Relaxed structures: MgZnO2

In MgZnO2, every Mg atom was replaced by Ca, Cu or Cd. Each began in the structure of MgZnO2, and the atoms and the lattice relaxed within its symmetry.

CuZnO2 (P-4m2), spin-polarized, relaxed in PBEsol:
{"group": "P-4m2", "cell": {"a": 3.137, "c": 4.657}, "sites": [["Cu", "1c", 0.5, 0.5, 0.5], ["O", "2g", 0, 0.5, 0.25], ["Zn", "1a", 0, 0, 0]]}

CdZnO2 (P-4m2), relaxed in PBEsol:
{"group": "P-4m2", "cell": {"a": 3.355, "c": 4.891}, "sites": [["Cd", "1c", 0.5, 0.5, 0.5], ["O", "2g", 0, 0.5, 0.2154], ["Zn", "1a", 0, 0, 0]]}
